Relaxed structures: PbHfO3

In PbHfO3, every Pb atom was replaced by Ge or Sn. Each began in the structure of PbHfO3, and the atoms and the lattice relaxed within its symmetry.

PbHfO3 (R3m), relaxed in PBEsol (our DFT code):
{"group": "R3m", "cell": {"a": 5.832, "c": 7.252}, "sites": [["Hf", "3a", 0, 0, 0.4516], ["O", "9b", 0.016, 0.508, 0.9215], ["Pb", "3a", 0, 0, 0.001]]}

PbHfO3 (R3m), relaxed in WC (Quantum ESPRESSO):
{"group": "R3m", "cell": {"a": 5.837, "c": 7.257}, "sites": [["Hf", "3a", 0, 0, 0.4506], ["O", "9b", 0.0159, 0.508, 0.9219], ["Pb", "3a", 0, 0, 0.0006]]}

PbHfO3 (R3m), relaxed in BLYP (SIESTA):
{"group": "R3m", "cell": {"a": 5.949, "c": 7.428}, "sites": [["Hf", "3a", 0, 0, 0.4509], ["O", "9b", 0.0119, 0.506, 0.9233], ["Pb", "3a", 0, 0, 0.9962]]}

SnHfO3 (R3m), relaxed in WC (Quantum ESPRESSO):
{"group": "R3m", "cell": {"a": 5.847, "c": 7.221}, "sites": [["Hf", "3a", 0, 0, 0.4552], ["O", "9b", 0.0244, 0.5122, 0.9129], ["Sn", "3a", 0, 0, 0.0231]]}

SnHfO3 (R3m), relaxed in BLYP (SIESTA):
{"group": "R3m", "cell": {"a": 5.944, "c": 7.473}, "sites": [["Hf", "3a", 0, 0, 0.4535], ["O", "9b", 0.0184, 0.5092, 0.9143], ["Sn", "3a", 0, 0, 0.0204]]}
